Relaxed structures: Ba2Ag

Films of Ba2Ag were cut with (100), (110) or (101) faces. Each has the bulk's composition, and bare surfaces. The in-plane lattice was held at the bulk's, and all atoms relaxed.

Ba2Ag (I4/mmm), relaxed in PBEsol:
{"group": "I4/mmm", "cell": {"a": 4.048, "c": 14.713}, "sites": [["Ag", "2a", 0, 0, 0], ["Ba", "4e", 0, 0, 0.3717]]}

The (100) surface of Ba2Ag (I4/mmm), 12.2 Å film, relaxed in r2SCAN:
18
Lattice="15.3104 0 0 0 4.1399 0 0 0 23.1357" pbc="T T F"
Ba 1.997 2.07 6.388
Ba 13.313 2.07 6.388
Ag 7.655 2.07 6.832
Ag 0 0 8.233
Ba 5.654 0 8.584
Ba 9.657 0 8.584
Ba 1.911 2.07 10.442
Ba 13.399 2.07 10.442
Ag 7.655 2.07 10.587
Ag 0 0 12.549
Ba 5.744 0 12.694
Ba 9.566 0 12.694
Ba 2.002 2.07 14.552
Ba 13.309 2.07 14.552
Ag 7.655 2.07 14.902
Ag 0 0 16.303
Ba 5.658 0 16.747
Ba 9.652 0 16.747

The (100) surface of Ba2Ag (I4/mmm), 12.2 Å film, relaxed in PBEsol:
18
Lattice="14.7134 0 0 0 4.0474 0 0 0 23.1357" pbc="T T F"
Ba 1.966 2.024 6.504
Ba 12.748 2.024 6.504
Ag 7.357 2.024 6.88
Ag 0 0 8.323
Ba 5.416 0 8.622
Ba 9.297 0 8.622
Ba 1.86 2.024 10.485
Ba 12.853 2.024 10.485
Ag 7.357 2.024 10.584
Ag 0 0 12.551
Ba 5.497 0 12.651
Ba 9.217 0 12.651
Ba 1.94 2.024 14.513
Ba 12.773 2.024 14.513
Ag 7.357 2.024 14.812
Ag 0 0 16.256
Ba 5.391 0 16.632
Ba 9.322 0 16.632

The (110) surface of Ba2Ag (I4/mmm), 11.5 Å film, relaxed in r2SCAN:
12
Lattice="5.8548 0 0 -2.9274 7.6552 0 0 0 21.6004" pbc="T T F"
Ba 0 1.994 6.39
Ba 2.927 5.661 6.39
Ag 2.927 0 6.686
Ag 0 0 9.157
Ba 2.927 1.952 9.392
Ba 0 5.703 9.392
Ba 0 1.952 12.208
Ba 2.927 5.703 12.208
Ag 2.927 0 12.444
Ag 0 0 14.914
Ba 2.927 1.994 15.211
Ba 0 5.661 15.211

The (110) surface of Ba2Ag (I4/mmm), 11.5 Å film, relaxed in PBEsol:
12
Lattice="5.7238 0 0 -2.8619 7.3567 0 0 0 21.6004" pbc="T T F"
Ba 0 1.941 6.467
Ba 2.862 5.415 6.467
Ag 2.862 0 6.776
Ag 0 0 9.166
Ba 2.862 1.902 9.429
Ba 0 5.455 9.429
Ba 0 1.902 12.172
Ba 2.862 5.455 12.172
Ag 2.862 0 12.434
Ag 0 0 14.825
Ba 2.862 1.941 15.134
Ba 0 5.415 15.134

The (101) surface of Ba2Ag (I4/mmm), 11.7 Å film, relaxed in r2SCAN:
9
Lattice="4.1399 0 0 -2.07 7.93 0 0 0 23.7253" pbc="T T F"
Ba 0 7.323 6.386
Ag 0 1.062 8.336
Ba 2.07 3.611 9.071
Ba 0 7.736 10.573
Ag 0 2.239 11.863
Ba 2.07 4.671 13.152
Ba 2.07 0.866 14.654
Ag 0 3.415 15.389
Ba 2.07 5.084 17.339

The (101) surface of Ba2Ag (I4/mmm), 11.7 Å film, relaxed in PBEsol:
9
Lattice="4.0474 0 0 -2.0237 7.6299 0 0 0 23.7253" pbc="T T F"
Ba 0 6.924 6.503
Ag 0 0.961 8.393
Ba 2.024 3.449 9.18
Ba 0 7.379 10.596
Ag 0 2.154 11.863
Ba 2.024 4.558 13.13
Ba 2.024 0.859 14.545
Ag 0 3.346 15.333
Ba 2.024 5.014 17.222
